Relaxed structures: SrTiO3

Superlattices of SrTiO3 and CaTiO3 were built with (001) interfaces. Each has n planes of Sr and then n of Ca, and n was varied. Each stands free: its atoms and lattice relaxed, so the two kinds of layer share one in-plane lattice. The two pure crystals are given unstrained, in the same structure.

SrTiO3 (Pm-3m), relaxed in SOGGA (VASP):
{"group": "Pm-3m", "cell": {"a": 3.889}, "sites": [["O", "3c", 0, 0.5, 0.5], ["Sr", "1a", 0, 0, 0], ["Ti", "1b", 0.5, 0.5, 0.5]]}

SrTiO3 (Pm-3m), relaxed in vdW-DF-cx (VASP):
{"group": "Pm-3m", "cell": {"a": 3.906}, "sites": [["O", "3c", 0, 0.5, 0.5], ["Sr", "1a", 0, 0, 0], ["Ti", "1b", 0.5, 0.5, 0.5]]}

SrCaTi2O6 (P4/mmm), 1 + 1 superlattice, unstable to distortion according to a learned potential, relaxed in HSE06 (VASP):
{"group": "P4/mmm", "cell": {"a": 3.872, "c": 7.741}, "sites": [["Ca", "1a", 0, 0, 0], ["O", "1c", 0.5, 0.5, 0], ["O", "1d", 0.5, 0.5, 0.5], ["O", "4i", 0, 0.5, 0.2446], ["Sr", "1b", 0, 0, 0.5], ["Ti", "2h", 0.5, 0.5, 0.2468]]}

SrCaTi2O6 (P4/mmm), 1 + 1 superlattice, unstable to distortion according to a learned potential, relaxed in PBEsol (GPAW):
{"group": "P4/mmm", "cell": {"a": 3.874, "c": 7.745}, "sites": [["Ca", "1a", 0, 0, 0], ["O", "1c", 0.5, 0.5, 0], ["O", "1d", 0.5, 0.5, 0.5], ["O", "4i", 0, 0.5, 0.2447], ["Sr", "1b", 0, 0, 0.5], ["Ti", "2h", 0.5, 0.5, 0.247]]}

SrCaTi2O6 (P4/mmm), 1 + 1 superlattice, unstable to distortion according to a learned potential, relaxed in r2SCAN (VASP):
{"group": "P4/mmm", "cell": {"a": 3.886, "c": 7.769}, "sites": [["Ca", "1a", 0, 0, 0], ["O", "1c", 0.5, 0.5, 0], ["O", "1d", 0.5, 0.5, 0.5], ["O", "4i", 0, 0.5, 0.2445], ["Sr", "1b", 0, 0, 0.5], ["Ti", "2h", 0.5, 0.5, 0.2468]]}

SrCaTi2O6 (P4/mmm), 1 + 1 superlattice, unstable to distortion according to a learned potential, relaxed in SOGGA (VASP):
{"group": "P4/mmm", "cell": {"a": 3.865, "c": 7.726}, "sites": [["Ca", "1a", 0, 0, 0], ["O", "1c", 0.5, 0.5, 0], ["O", "1d", 0.5, 0.5, 0.5], ["O", "4i", 0, 0.5, 0.2447], ["Sr", "1b", 0, 0, 0.5], ["Ti", "2h", 0.5, 0.5, 0.247]]}

SrCaTi2O6 (P4/mmm), 1 + 1 superlattice, unstable to distortion according to a learned potential, relaxed in vdW-DF-cx (VASP):
{"group": "P4/mmm", "cell": {"a": 3.881, "c": 7.757}, "sites": [["Ca", "1a", 0, 0, 0], ["O", "1c", 0.5, 0.5, 0], ["O", "1d", 0.5, 0.5, 0.5], ["O", "4i", 0, 0.5, 0.2444], ["Sr", "1b", 0, 0, 0.5], ["Ti", "2h", 0.5, 0.5, 0.2469]]}

SrCaTi2O6 (P4/mmm), 2 + 2 superlattice, unstable to distortion according to a learned potential, relaxed in HSE06 (VASP):
{"group": "P4/mmm", "cell": {"a": 3.872, "c": 15.486}, "sites": [["Ca", "2g", 0, 0, 0.1237], ["O", "2e", 0, 0.5, 0.5], ["O", "2f", 0, 0.5, 0], ["O", "2h", 0.5, 0.5, 0.1237], ["O", "2h", 0.5, 0.5, 0.3737], ["O", "4i", 0, 0.5, 0.2458], ["Sr", "2g", 0, 0, 0.3735], ["Ti", "1c", 0.5, 0.5, 0], ["Ti", "1d", 0.5, 0.5, 0.5], ["Ti", "2h", 0.5, 0.5, 0.247]]}

SrCaTi2O6 (P4/mmm), 2 + 2 superlattice, unstable to distortion according to a learned potential, relaxed in PBEsol (GPAW):
{"group": "P4/mmm", "cell": {"a": 3.874, "c": 15.493}, "sites": [["Ca", "2g", 0, 0, 0.1237], ["O", "2e", 0, 0.5, 0.5], ["O", "2f", 0, 0.5, 0], ["O", "2h", 0.5, 0.5, 0.1237], ["O", "2h", 0.5, 0.5, 0.3737], ["O", "4i", 0, 0.5, 0.246], ["Sr", "2g", 0, 0, 0.3735], ["Ti", "1c", 0.5, 0.5, 0], ["Ti", "1d", 0.5, 0.5, 0.5], ["Ti", "2h", 0.5, 0.5, 0.2472]]}

SrCaTi2O6 (P4/mmm), 2 + 2 superlattice, unstable to distortion according to a learned potential, relaxed in r2SCAN (VASP):
{"group": "P4/mmm", "cell": {"a": 3.886, "c": 15.542}, "sites": [["Ca", "2g", 0, 0, 0.1236], ["O", "2e", 0, 0.5, 0.5], ["O", "2f", 0, 0.5, 0], ["O", "2h", 0.5, 0.5, 0.1236], ["O", "2h", 0.5, 0.5, 0.3736], ["O", "4i", 0, 0.5, 0.2457], ["Sr", "2g", 0, 0, 0.3734], ["Ti", "1c", 0.5, 0.5, 0], ["Ti", "1d", 0.5, 0.5, 0.5], ["Ti", "2h", 0.5, 0.5, 0.2469]]}

SrCaTi2O6 (P4/mmm), 2 + 2 superlattice, unstable to distortion according to a learned potential, relaxed in SOGGA (VASP):
{"group": "P4/mmm", "cell": {"a": 3.865, "c": 15.455}, "sites": [["Ca", "2g", 0, 0, 0.1237], ["O", "2e", 0, 0.5, 0.5], ["O", "2f", 0, 0.5, 0], ["O", "2h", 0.5, 0.5, 0.1237], ["O", "2h", 0.5, 0.5, 0.3737], ["O", "4i", 0, 0.5, 0.246], ["Sr", "2g", 0, 0, 0.3735], ["Ti", "1c", 0.5, 0.5, 0], ["Ti", "1d", 0.5, 0.5, 0.5], ["Ti", "2h", 0.5, 0.5, 0.2472]]}

CaTiO3 (Pm-3m), unstable to distortion according to a learned potential, relaxed in HSE06 (VASP):
{"group": "Pm-3m", "cell": {"a": 3.845}, "sites": [["Ca", "1a", 0, 0, 0], ["O", "3c", 0, 0.5, 0.5], ["Ti", "1b", 0.5, 0.5, 0.5]]}

CaTiO3 (Pm-3m), unstable to distortion according to a learned potential, relaxed in SOGGA (VASP):
{"group": "Pm-3m", "cell": {"a": 3.839}, "sites": [["Ca", "1a", 0, 0, 0], ["O", "3c", 0, 0.5, 0.5], ["Ti", "1b", 0.5, 0.5, 0.5]]}

CaTiO3 (Pm-3m), unstable to distortion according to a learned potential, relaxed in vdW-DF-cx (VASP):
{"group": "Pm-3m", "cell": {"a": 3.854}, "sites": [["Ca", "1a", 0, 0, 0], ["O", "3c", 0, 0.5, 0.5], ["Ti", "1b", 0.5, 0.5, 0.5]]}
